Crystal record: BeAl2C2 (P-3m1)

This crystal was derived from MgAl2C2 (P-3m1) by replacing Mg by Be.

Structure relaxed by r2SCAN in the program VASP. Also run on that structure: TPSS (Quantum ESPRESSO). Relaxed separately: PBEsol (VASP) and the machine-learned potential PET-OMat-S.

Computing times, on virtual CPUs of a shared Intel Xeon server
Method | k-points | One run
r2SCAN (VASP) | 8×8×4 | not given
r2SCAN (GPAW) | 8×8×4 | 39 s on 2 CPUs
PBEsol (VASP) | 8×8×4 | not given
TPSS (Quantum ESPRESSO) | 8×8×4 | not given
PET-OMat-S | n/a | under 1 s on 1 CPU
One run is the wall time to compute the 5-atom cell from scratch, at fixed geometry with those k-points, plus any analysis of its bands, orbitals and charges, which differs between methods.

A machine-learned potential finds that this structure, once disturbed, distorts and gains at least 255 meV per atom. The formation energy's elemental references include diamond-cubic C.

Property | r2SCAN | PBEsol | PET-OMat-S | TPSS
Band gap (eV) | 1.35 | 0.95 | n/a | 1.10
Formation energy (eV/atom) | 0.117 | 0.224 | 0.203 | n/a
Volume per atom (Å³) | 9.85 | 9.82 | 9.96 | n/a
Harmonic-mean electron mass (m_e) | 0.364 | 0.376 | n/a | 0.371
Harmonic-mean hole mass (m_e) | 0.50 | 0.51 | n/a | 0.52
Highest TO phonon at Γ (cm⁻¹) | n/a | 705 | 688 | n/a

In r2SCAN the gap is indirect; the valence edge is mainly C p.

At 0 K, PBEsol finds it unstable against strain. In r2SCAN it is unstable against its elements.

The crystal is trigonal (P-3m1). Its primitive cell in POSCAR format:
BeAl2C2
1.0
3.3013 0 0
-1.6506 2.859 0
0 0 5.2167
C Be Al
2 1 2
Direct
0.3333 0.6667 0.247
0.6667 0.3333 0.753
0 0 0
0.6667 0.3333 0.3265
0.3333 0.6667 0.6735